Relaxed structures: HfMnO4

One point defect at a time was put into HfMnO4: O vacancy (next to 1 Hf and 2 Mn); Mn vacancy. The perfect cell has 24 atoms. Its lattice was held, and the atoms relaxed.

A neutral O vacancy (next to 1 Hf and 2 Mn) in HfMnO4 (P2/c), 24-atom cell, spin-polarized, not the ground state, relaxed in r2SCAN:
23
Lattice="-4.183 0 -4.8302 4.744 5.2039 -0.1448 4.744 -5.2039 -0.1448" pbc="T T T"
O 4.142 0.356 -5.029
O -0.658 0.27 -4.826
O -0.659 -2.167 -4.449
O -0.741 2.9 -4.447
Mn 5.171 -0.879 -3.959
Hf 2.857 -3.717 -3.847
Hf 2.823 1.486 -3.784
Mn 0.396 -0.873 -3.733
O 1.556 -2.14 -2.984
O 1.609 3.211 -2.979
O 1.348 0.453 -2.663
O 4.008 -0.326 -2.524
O -0.972 -0.343 -2.376
O 3.728 -3.08 -2.101
O 3.749 2.178 -2.104
Hf 2.589 -1.444 -1.301
Mn 0.106 0.854 -1.259
Mn 4.874 0.956 -1.32
Hf 2.532 3.66 -1.243
O 5.976 -3.111 -0.668
O 6.106 2.158 -0.652
O 5.85 -0.412 -0.304
O 1.116 -0.388 -0.164

A neutral O vacancy (next to 1 Hf and 2 Mn) in HfMnO4 (P2/c), 24-atom cell, spin-polarized, not the ground state, relaxed in PBEsol:
23
Lattice="-4.1428 0 -4.7784 4.7469 5.1268 -0.1852 4.7469 -5.1268 -0.1852" pbc="T T T"
O 4.175 0.33 -5.089
O -0.597 0.27 -4.848
O -0.637 -2.153 -4.426
O -0.695 2.85 -4.414
Mn 5.208 -0.875 -3.989
Hf 2.874 -3.699 -3.864
Hf 2.843 1.438 -3.801
Mn 0.428 -0.874 -3.721
O 1.573 -2.155 -3.005
O 1.623 3.128 -2.988
O 4.027 -0.315 -2.581
O 1.409 0.39 -2.598
O -0.958 -0.327 -2.399
O 3.739 -3.018 -2.121
O 3.765 2.158 -2.123
Mn 4.897 0.943 -1.375
Hf 2.581 -1.402 -1.331
Mn 0.118 0.854 -1.252
Hf 2.554 3.631 -1.255
O 5.981 -3.025 -0.733
O 6.093 2.161 -0.714
O 5.879 -0.372 -0.308
O 1.152 -0.33 -0.083

A neutral Mn vacancy in HfMnO4 (P2/c), 24-atom cell, spin-polarized, not the ground state, relaxed in r2SCAN (doubtful):
23
Lattice="-4.183 0 -4.8302 4.744 5.2039 -0.1448 4.744 -5.2039 -0.1448" pbc="T T T"
O 4.211 0.481 -5.025
O 1.764 -0.403 -4.897
O -0.682 0.254 -4.727
O -0.796 3.167 -4.53
O -0.551 -2.172 -4.336
Mn 5.083 -0.845 -3.933
Hf 2.793 -3.767 -3.804
Hf 2.793 1.393 -3.804
Mn 0.502 -0.845 -3.674
O 1.392 3.032 -3.127
O 1.637 -2.037 -2.933
O 6.268 0.254 -2.88
O 3.822 -0.403 -2.71
O 1.375 0.481 -2.583
O -0.768 -0.521 -2.258
O 3.783 -3.101 -2.105
O 3.568 2.246 -2.082
Hf 7.039 -1.36 -1.566
Hf 2.729 -1.36 -1.211
Mn 0.14 0.813 -1.244
O 5.985 -3.101 -0.672
O 6.2 2.246 -0.695
O 1.048 -0.521 -0.23

A neutral Mn vacancy in HfMnO4 (P2/c), 24-atom cell, spin-polarized, not the ground state, relaxed in PBEsol:
23
Lattice="-4.1428 0 -4.7784 4.7469 5.1268 -0.1852 4.7469 -5.1268 -0.1852" pbc="T T T"
O 1.787 -0.378 -4.846
O -0.649 0.228 -4.783
O -0.752 3.071 -4.469
O -0.392 -2.155 -4.344
Mn 5.078 -0.869 -3.897
Hf 2.826 -3.802 -3.815
Hf 2.826 1.396 -3.815
Mn 0.575 -0.869 -3.733
O 1.298 2.972 -3.101
O 1.658 -2.056 -2.976
O 3.866 -0.378 -2.785
O 6.302 0.228 -2.848
O 1.459 0.403 -2.496
O -0.716 -0.409 -2.36
O 3.481 2.283 -2.17
O 3.825 -3.027 -2.129
Hf 2.402 3.783 -1.428
Hf 2.647 -1.344 -1.239
Mn 0.151 0.827 -1.241
O 5.97 -3.027 -0.723
O 6.315 2.283 -0.682
O 8.336 0.403 -0.357
O 1.018 -0.409 -0.121
